Relaxed structures: TaMoCN

One point defect at a time was put into TaMoCN: N vacancy; Ta vacancy. The perfect cell has 36 atoms. Its lattice was held, and the atoms relaxed.

A neutral N vacancy in TaMoCN (P3m1), 36-atom cell, relaxed in PBE (VASP):
{"group": "R3m", "cell": {"a": 8.809, "c": 17.371}, "sites": [["C", "9b", 0.1104, 0.5552, 0.474], ["C", "9b", 0.1106, 0.2213, 0.4745], ["C", "9b", 0.1107, 0.2214, 0.1409], ["Mo", "9b", 0.2166, 0.4332, 0.2188], ["Mo", "9b", 0.2204, 0.4409, 0.8871], ["Mo", "9b", 0.2216, 0.1108, 0.8875], ["N", "3a", 0, 0, 0.3062], ["N", "3a", 0, 0, 0.9726], ["N", "18c", 0.005, 0.3369, 0.3056], ["Ta", "9b", 0.2202, 0.1101, 0.3881], ["Ta", "9b", 0.2202, 0.4405, 0.3902], ["Ta", "9b", 0.2213, 0.4426, 0.7217]]}

A neutral Ta vacancy in TaMoCN (P3m1), 36-atom cell, relaxed in PBE (VASP):
{"group": "R3m", "cell": {"a": 8.809, "c": 17.371}, "sites": [["C", "9b", 0.2175, 0.4349, 0.3647], ["C", "9b", 0.2194, 0.1097, 0.0285], ["C", "9b", 0.2213, 0.4427, 0.0303], ["Mo", "3a", 0, 0, 0.1083], ["Mo", "3a", 0, 0, 0.4505], ["Mo", "3a", 0, 0, 0.7635], ["Mo", "18c", 0.0025, 0.3352, 0.1099], ["N", "9b", 0.101, 0.5505, 0.1921], ["N", "9b", 0.1058, 0.5529, 0.5285], ["N", "9b", 0.1111, 0.5555, 0.8633], ["Ta", "3a", 0, 0, 0.2781], ["Ta", "3a", 0, 0, 0.9407], ["Ta", "18c", 0.0003, 0.3315, 0.6111]]}
